Relaxed structures: AlPO4

Shear strain was applied to AlPO4 between [1-100] and [11-20]. The strain is the decrease of the right angle between them, in hundredths of a radian. Only the atoms relaxed in the strained cells.

AlPO4 (P3121), +1.2% shear strain between [1-100] and [11-20], relaxed in PBE (VASP):
18
Lattice="4.3988 2.5572 0 -4.3684 2.5046 0 0 0 11.1712" pbc="T T T"
Al 0.014 2.663 0.005
O 1.233 3.652 0.783
O -0.751 1.657 1.222
P 2.33 3.741 1.86
O 2.583 2.36 2.488
O -2.528 2.168 2.951
Al 2.087 1.216 3.722
O 0.617 1.781 4.482
O -1.067 3.573 4.979
P 0.01 2.661 5.591
O 1.083 3.563 6.224
O -0.601 1.744 6.667
Al 2.333 3.739 7.445
O 2.577 2.186 8.214
O -2.522 2.334 8.689
P 2.09 1.217 9.307
O 0.763 1.699 9.916
O -1.21 3.653 10.413

AlPO4 (P3121), +2.4% shear strain between [1-100] and [11-20], relaxed in PBE (VASP):
18
Lattice="4.414 2.5835 0 -4.3532 2.4783 0 0 0 11.1712" pbc="T T T"
Al 0.028 2.663 0.009
O 1.245 3.651 0.794
O -0.745 1.636 1.206
P 2.356 3.751 1.857
O 2.614 2.373 2.491
O -2.505 2.16 2.946
Al 2.098 1.232 3.719
O 0.625 1.798 4.472
O -1.058 3.577 4.994
P 0.021 2.66 5.596
O 1.092 3.557 6.24
O -0.594 1.727 6.655
Al 2.358 3.749 7.443
O 2.603 2.197 8.214
O -2.493 2.323 8.689
P 2.101 1.234 9.304
O 0.768 1.72 9.899
O -1.2 3.652 10.426

AlPO4 (P3121), +3.6% shear strain between [1-100] and [11-20], relaxed in PBE (VASP):
18
Lattice="4.4291 2.6098 0 -4.338 2.452 0 0 0 11.1712" pbc="T T T"
Al 0.042 2.662 0.013
O 1.257 3.647 0.805
O -0.74 1.615 1.188
P 2.381 3.761 1.853
O 2.645 2.388 2.496
O -2.483 2.153 2.94
Al 2.11 1.249 3.717
O 0.634 1.813 4.465
O -1.049 3.579 5.009
P 0.033 2.659 5.602
O 1.103 3.551 6.255
O -0.584 1.711 6.647
Al 2.384 3.76 7.441
O 2.629 2.209 8.214
O -2.465 2.312 8.689
P 2.11 1.251 9.302
O 0.772 1.743 9.88
O -1.192 3.65 10.44
